Relaxed structures: LaO2

Films of LaO2 were cut with (010) or (100) faces. Each has the bulk's composition, and bare surfaces. The in-plane lattice was held at the bulk's, and all atoms relaxed.

LaO2 (Immm), relaxed in HSE06:
{"group": "Immm", "cell": {"a": 3.722, "b": 4.426, "c": 11.978}, "sites": [["La", "4i", 0, 0, 0.3507], ["O", "4g", 0, 0.3339, 0], ["O", "4j", 0, 0.5, 0.2696]]}

LaO2 (Immm), relaxed in r2SCAN+rVV10:
{"group": "Immm", "cell": {"a": 3.729, "b": 4.386, "c": 11.963}, "sites": [["La", "4i", 0, 0, 0.3518], ["O", "4g", 0, 0.3295, 0], ["O", "4j", 0, 0.5, 0.2701]]}

The (010) surface of LaO2 (Immm), 13.2 Å film, relaxed in HSE06:
36
Lattice="11.9789 0 0 0 3.7222 0 0 0 25.4402" pbc="T T F"
O 0 0 6.417
O 3.089 0 7.26
O 8.89 0 7.26
La 1.814 1.861 7.27
La 10.165 1.861 7.27
O 0 0 7.886
O 5.989 1.861 8.625
La 4.196 0 9.36
La 7.783 0 9.36
O 2.732 1.861 9.413
O 9.247 1.861 9.413
O 5.989 1.861 10.096
O 0 0 10.883
O 3.232 0 11.606
O 8.747 0 11.606
La 1.789 1.861 11.631
La 10.19 1.861 11.631
O 0 0 12.354
O 5.989 1.861 13.086
La 4.201 0 13.809
La 7.778 0 13.809
O 2.758 1.861 13.834
O 9.221 1.861 13.834
O 5.989 1.861 14.557
O 0 0 15.344
O 3.257 0 16.027
O 8.721 0 16.027
La 1.793 1.861 16.081
La 10.186 1.861 16.081
O 0 0 16.815
O 5.989 1.861 17.554
La 4.175 0 18.17
La 7.804 0 18.17
O 2.901 1.861 18.181
O 9.078 1.861 18.181
O 5.989 1.861 19.024

The (010) surface of LaO2 (Immm), 13.2 Å film, relaxed in PBEsol:
36
Lattice="11.8876 0 0 0 3.7072 0 0 0 25.4402" pbc="T T F"
O 0 0 6.48
O 3.068 0 7.306
O 8.82 0 7.306
La 1.79 1.854 7.318
La 10.098 1.854 7.318
O 0 0 7.958
O 5.944 1.854 8.659
La 4.173 0 9.392
La 7.715 0 9.392
O 2.709 1.854 9.443
O 9.179 1.854 9.443
O 5.944 1.854 10.14
O 0 0 10.89
O 3.207 0 11.615
O 8.681 0 11.615
La 1.764 1.854 11.642
La 10.123 1.854 11.642
O 0 0 12.372
O 5.944 1.854 13.069
La 4.179 0 13.798
La 7.708 0 13.798
O 2.737 1.854 13.825
O 9.151 1.854 13.825
O 5.944 1.854 14.55
O 0 0 15.3
O 3.235 0 15.997
O 8.653 0 15.997
La 1.771 1.854 16.048
La 10.117 1.854 16.048
O 0 0 16.781
O 5.944 1.854 17.482
La 4.154 0 18.123
La 7.733 0 18.123
O 2.876 1.854 18.135
O 9.012 1.854 18.135
O 5.944 1.854 18.96

The (010) surface of LaO2 (Immm), 13.2 Å film, relaxed in r2SCAN:
36
Lattice="12.0014 0 0 0 3.7376 0 0 0 25.4402" pbc="T T F"
O 0 0 6.43
O 3.098 0 7.262
O 8.904 0 7.262
La 1.813 1.869 7.274
La 10.188 1.869 7.274
O 0 0 7.921
O 6.001 1.869 8.633
La 4.21 0 9.367
La 7.791 0 9.367
O 2.734 1.869 9.418
O 9.268 1.869 9.418
O 6.001 1.869 10.126
O 0 0 10.875
O 3.241 0 11.607
O 8.761 0 11.607
La 1.784 1.869 11.633
La 10.217 1.869 11.633
O 0 0 12.369
O 6.001 1.869 13.071
La 4.217 0 13.807
La 7.785 0 13.807
O 2.76 1.869 13.833
O 9.241 1.869 13.833
O 6.001 1.869 14.565
O 0 0 15.314
O 3.267 0 16.023
O 8.734 0 16.023
La 1.791 1.869 16.073
La 10.211 1.869 16.073
O 0 0 16.808
O 6.001 1.869 17.519
La 4.188 0 18.166
La 7.814 0 18.166
O 2.903 1.869 18.179
O 9.098 1.869 18.179
O 6.001 1.869 19.01

The (010) surface of LaO2 (Immm), 13.2 Å film, relaxed in r2SCAN+rVV10:
36
Lattice="11.9635 0 0 0 3.729 0 0 0 25.4402" pbc="T T F"
O 0 0 6.473
O 3.095 0 7.287
O 8.869 0 7.287
La 1.806 1.864 7.303
La 10.158 1.864 7.303
O 0 0 7.964
O 5.982 1.864 8.664
La 4.201 0 9.391
La 7.762 0 9.391
O 2.721 1.864 9.439
O 9.242 1.864 9.439
O 5.982 1.864 10.159
O 0 0 10.883
O 3.233 0 11.614
O 8.731 0 11.614
La 1.772 1.864 11.641
La 10.192 1.864 11.641
O 0 0 12.379
O 5.982 1.864 13.062
La 4.21 0 13.799
La 7.754 0 13.799
O 2.749 1.864 13.827
O 9.215 1.864 13.827
O 5.982 1.864 14.557
O 0 0 15.282
O 3.26 0 16.002
O 8.703 0 16.002
La 1.78 1.864 16.049
La 10.183 1.864 16.049
O 0 0 16.776
O 5.982 1.864 17.476
La 4.176 0 18.137
La 7.787 0 18.137
O 2.887 1.864 18.153
O 9.076 1.864 18.153
O 5.982 1.864 18.967

The (100) surface of LaO2 (Immm), 11.1 Å film, relaxed in HSE06:
36
Lattice="4.4249 0 0 0 11.9789 0 0 0 22.268" pbc="T T F"
O 0 2.503 6.417
O 0 9.476 6.417
La 2.212 1.833 6.566
La 2.212 10.146 6.566
O 0.735 5.989 6.935
O 3.69 5.989 6.935
O 1.475 0 8.141
O 2.95 0 8.141
La 0 4.172 8.209
La 0 7.807 8.209
O 2.212 3.138 8.262
O 2.212 8.841 8.262
O 0 2.74 10.228
O 0 9.239 10.228
La 2.212 1.781 10.281
O 0.736 5.989 10.32
O 3.689 5.989 10.32
La 2.212 10.198 10.281
O 1.476 0 11.948
O 2.948 0 11.948
O 2.212 3.25 12.04
La 0 4.209 11.987
La 0 7.77 11.987
O 2.212 8.729 12.04
O 0 2.852 14.006
O 0 9.127 14.006
La 2.212 1.817 14.059
O 0.737 5.989 14.127
O 3.688 5.989 14.127
La 2.212 10.161 14.059
O 1.477 0 15.333
O 2.947 0 15.333
La 0 4.157 15.702
La 0 7.822 15.702
O 2.212 3.486 15.851
O 2.212 8.493 15.851

The (100) surface of LaO2 (Immm), 11.1 Å film, relaxed in PBEsol:
36
Lattice="4.3837 0 0 0 11.8876 0 0 0 22.268" pbc="T T F"
O 0 2.477 6.462
O 0 9.411 6.462
La 2.192 1.8 6.594
La 2.192 10.088 6.594
O 0.74 5.944 6.926
O 3.644 5.944 6.926
O 1.448 0 8.204
O 2.935 0 8.204
La 0 4.153 8.239
La 0 7.735 8.239
O 2.192 3.108 8.286
O 2.192 8.779 8.286
O 0 2.711 10.236
O 0 9.177 10.236
La 2.192 1.752 10.284
O 0.742 5.944 10.274
O 3.642 5.944 10.274
La 2.192 10.136 10.284
O 1.45 0 11.994
O 2.933 0 11.994
O 2.192 3.233 12.032
La 0 4.192 11.984
La 0 7.696 11.984
O 2.192 8.655 12.032
La 2.192 1.791 14.029
O 0 2.836 13.982
O 0 9.052 13.982
La 2.192 10.096 14.029
O 0.744 5.944 14.064
O 3.64 5.944 14.064
O 1.452 0 15.342
O 2.931 0 15.342
La 0 4.144 15.675
La 0 7.743 15.675
O 2.192 3.467 15.806
O 2.192 8.42 15.806

The (100) surface of LaO2 (Immm), 11.1 Å film, relaxed in r2SCAN:
36
Lattice="4.4195 0 0 0 12.0014 0 0 0 22.268" pbc="T T F"
O 0 2.491 6.416
O 0 9.51 6.416
La 2.21 1.823 6.562
La 2.21 10.178 6.562
O 0.746 6.001 6.901
O 3.674 6.001 6.901
O 1.461 0 8.195
O 2.959 0 8.195
La 0 4.194 8.215
La 0 7.807 8.215
O 2.21 3.144 8.26
O 2.21 8.858 8.26
O 0 2.736 10.228
O 0 9.266 10.228
La 2.21 1.772 10.277
O 0.747 6.001 10.265
O 3.672 6.001 10.265
La 2.21 10.23 10.277
O 1.462 0 12.003
O 2.957 0 12.003
O 2.21 3.265 12.04
La 0 4.229 11.991
La 0 7.772 11.991
O 2.21 8.736 12.04
O 0 2.857 14.008
O 0 9.144 14.008
La 2.21 1.807 14.053
O 0.749 6.001 14.073
O 3.671 6.001 14.073
La 2.21 10.195 14.053
O 1.464 0 15.367
O 2.955 0 15.367
La 0 4.178 15.706
La 0 7.824 15.706
O 2.21 3.509 15.852
O 2.21 8.492 15.852

The (100) surface of LaO2 (Immm), 11.1 Å film, relaxed in r2SCAN+rVV10:
36
Lattice="4.3861 0 0 0 11.9635 0 0 0 22.268" pbc="T T F"
O 0 2.484 6.419
O 0 9.48 6.419
La 2.193 1.808 6.572
La 2.193 10.155 6.572
O 0.746 5.982 6.897
O 3.64 5.982 6.897
O 1.443 0 8.226
O 2.943 0 8.226
La 0 4.189 8.227
La 0 7.775 8.227
O 2.193 3.129 8.269
O 2.193 8.834 8.269
O 0 2.723 10.229
O 0.748 5.982 10.244
O 3.638 5.982 10.244
O 0 9.241 10.229
La 2.193 1.758 10.278
La 2.193 10.206 10.278
O 1.445 0 12.024
O 2.941 0 12.024
O 2.193 3.259 12.039
La 0 4.224 11.99
La 0 7.739 11.99
O 2.193 8.704 12.039
La 2.193 1.793 14.041
O 0 2.853 13.999
O 0.75 5.982 14.042
O 3.637 5.982 14.042
O 0 9.111 13.999
La 2.193 10.17 14.041
O 1.447 0 15.371
O 2.939 0 15.371
La 0 4.173 15.696
La 0 7.79 15.696
O 2.193 3.498 15.849
O 2.193 8.465 15.849
